Crystal record: Na6PO5Br (F-43m)

This crystal was derived from Li6PO5Br (F-43m) by replacing Li by Na.

PBEsol: plane-wave DFT (VASP), gave the structure
HSE06: hybrid DFT (VASP), at the PBEsol geometry
MACE-MPA-0: machine-learned potential, relaxed for itself
r2SCAN: meta-GGA DFT (VASP), relaxed for itself

Computing times, on virtual CPUs of a shared Intel Xeon server
Method | k-points | One run
PBEsol (VASP) | 7×7×7 | 3.5 min on 1 CPU
r2SCAN (VASP) | 7×7×7 | 3.4 min on 2 CPUs
HSE06 (VASP) | 4×4×4 | 15 min on 16 CPUs
DD-RSH-CAM (VASP) | 4×4×4 | 6.2 min on 16 CPUs
RPA@r2SCAN (VASP) | n/a | 1.8 h on 16 CPUs
HSE06+BSE (VASP) | 5×5×5 | 22 min on 16 CPUs
MACE-MPA-0 | n/a | under 1 s on 1 CPU
One run is the wall time to compute the 13-atom cell from scratch, at fixed geometry with those k-points, plus any analysis of its bands, orbitals and charges, which differs between methods. One run of DD-RSH-CAM (VASP) leaves out the run for its permittivity. The time of a method with +BSE in its name includes its semilocal bands and screening, but not the run whose gap it borrows. The RPA's time for a cell covers about twenty starts of its program, on the primitive cell and several k-meshes, which count as one run.

The formation energy's elemental references include the Br2 molecule and orthorhombic P.

{"space_group": "F-43m (No. 216)", "abc_angstrom": [9.409, 9.409, 9.409], "angles": [90, 90, 90], "sites": [["Na", "24f", 0, 0, 0.2357], ["O", "4a", 0, 0, 0], ["O", "16e", 0.1542, 0.1542, 0.6542], ["P", "4d", 0.25, 0.25, 0.75], ["Br", "4c", 0.25, 0.25, 0.25]]}

Na has 2 Br at 3.33 and 3 O at 2.22 to 2.30 Å; P has 4 O at 1.56 Å.

At 0 K, PBEsol finds it unstable, with imaginary vibration at the zone centre (down to 36i cm⁻¹). The RPA's numerical error is about 5 meV per atom in a crystal with a clear gap and 15 in one without, or at times three times that, so it doesn't resolve smaller differences. In RPA@r2SCAN (VASP), at the PBEsol geometry and so with some strain energy, this crystal's formation energy from the elements is −2.103 eV/atom.

Band gap (eV): PBEsol gives 2.45, HSE06 gives 3.94, r2SCAN gives 3.02
Formation energy (eV/atom): PBEsol gives −1.923, MACE-MPA-0 gives −1.991, r2SCAN gives −2.097
Volume per atom (Å³): PBEsol gives 16.02, MACE-MPA-0 gives 16.58, r2SCAN gives 15.78
Bulk modulus (GPa): PBEsol gives 43, MACE-MPA-0 gives 44
Harmonic-mean electron mass (m_e): r2SCAN gives 0.439
Shear modulus (GPa): PBEsol gives 16, MACE-MPA-0 gives 19

In PBEsol the gap is indirect; the valence edge is mainly O p; the conduction edge is mainly Na s and O s. The hybrid DD-RSH-CAM in the program VASP disagrees on the band gap, giving 6.26 eV. Excitons were added by the Bethe-Salpeter equation (HSE06+BSE, in VASP), on r2SCAN bands moved rigidly to the gap of HSE06. In tests, such excitons' binding energies lay 10 to 90% above those of published calculations. The ions are held still. In a polar crystal their screening weakens the real binding, at times severalfold if it is well under 1 eV. The equation's k-mesh and limited bands can put its refractive index 5% off, or 10% near the absorption edge. HSE06's gap is often 1 to 3 eV too narrow in a wide-gap crystal, and about 1 eV in a thin film, which puts the excitons too low by as much, and an index up to 15% too high. In HSE06+BSE, the lowest direct exciton's binding energy is 0.99 eV, the lowest bright exciton's energy is 3.00 eV and the mean refractive index at 589 nm is 1.73. The binding energy counts from the smallest direct gap, and that exciton is bright.